Relaxed structures: Sn2GeSe3

Biaxial strain was applied to Sn2GeSe3 in the (0001) plane. Positive strain is tensile. Indices refer to the conventional cell of the ordered crystal (P-3m1). On the cubic axes of the simpler crystal in which Ge and Sn aren't told apart, (0001) is of the type {111}. The atoms and the rest of the lattice relaxed, so that the only stress is the imposed one.

Sn2GeSe3 (P-3m1), -0.75% biaxial strain in the (0001) plane, relaxed in PBE (VASP):
{"group": "P-3m1", "cell": {"a": 4.159, "c": 10.363}, "sites": [["Ge", "1b", 0, 0, 0.5], ["Se", "1a", 0, 0, 0], ["Se", "2d", "1/3", "2/3", 0.3487], ["Sn", "2d", "1/3", "2/3", 0.8254]]}

Sn2GeSe3 (P-3m1), -1.5% biaxial strain in the (0001) plane, relaxed in PBE (VASP):
{"group": "P-3m1", "cell": {"a": 4.127, "c": 10.434}, "sites": [["Ge", "1b", 0, 0, 0.5], ["Se", "1a", 0, 0, 0], ["Se", "2d", "1/3", "2/3", 0.3489], ["Sn", "2d", "1/3", "2/3", 0.8254]]}

Sn2GeSe3 (P-3m1), -2.25% biaxial strain in the (0001) plane, relaxed in PBE (VASP):
{"group": "P-3m1", "cell": {"a": 4.096, "c": 10.507}, "sites": [["Ge", "1b", 0, 0, 0.5], ["Se", "1a", 0, 0, 0], ["Se", "2d", "1/3", "2/3", 0.3491], ["Sn", "2d", "1/3", "2/3", 0.8253]]}

Sn2GeSe3 (P-3m1), -2.25% biaxial strain in the (0001) plane, other dimensions held, relaxed in PBE (VASP):
{"group": "P-3m1", "cell": {"a": 4.096, "c": 10.291}, "sites": [["Ge", "1b", 0, 0, 0.5], ["Se", "1a", 0, 0, 0], ["Se", "2d", "1/3", "2/3", 0.3491], ["Sn", "2d", "1/3", "2/3", 0.8252]]}
